Monoclinic Cd2Sn2As3P from first principles

Cd2Sn2As3P was modelled from CdSnAs2 (I-42d) by replacing 25% of the As by P in an ordered pattern.

Method
The geometry is from PBE (our DFT code, 420 eV cutoff) under symmetry constraints. Values from the machine-learned potential PET-OMat-S follow a separate relaxation.

Computing times, on virtual CPUs of a shared Intel Xeon (Granite Rapids) server
Method | k-points | One run
PBE (our DFT code) | 6×6×6 | 3.7 min on 1 CPU
PET-OMat-S | n/a | under 1 s on 1 CPU
One run is the wall time to compute the 8-atom cell from scratch, at fixed geometry with those k-points, plus any analysis of its bands, orbitals and charges, which differs between methods.

The formation energy's elemental references include orthorhombic P.

Structure
The crystal is monoclinic (C2). Its primitive cell in POSCAR format:
Cd2Sn2As3P
1.0
-3.0507 3.0844 6.0281
3.0847 -3.0844 6.0454
3.0507 3.0844 -6.0281
P As Cd Sn
1 3 2 2
Direct
0.6151 0.625 0.4901
0.3793 0.8756 0.0042
0.1295 0.125 0.5045
0.8786 0.3744 0.0037
0.9886 0.9838 0.9819
0.7481 0.2662 0.5048
0.2562 0.7477 0.5023
0.5046 0.5023 0.0085

Cd has 3 As at 2.68 to 2.69 and 1 P at 2.59 Å; Sn has 3 As at 2.65 to 2.66 and 1 P at 2.57 Å.

Properties
Property | PBE | PET-OMat-S
Formation energy (eV/atom) | −0.131 | −0.118
Volume per atom (Å³) | 28.56 | 28.71
Bulk modulus (GPa) | 49 | 48
Shear modulus (GPa) | 24 | 23
Debye temperature from elasticity (K) | 233 | 230

Local-orbital LDA in the program CP2K disagrees on the volume per atom, giving 26.41 Å³.

Stability
At 0 K, PBE finds no imaginary vibration at the zone centre.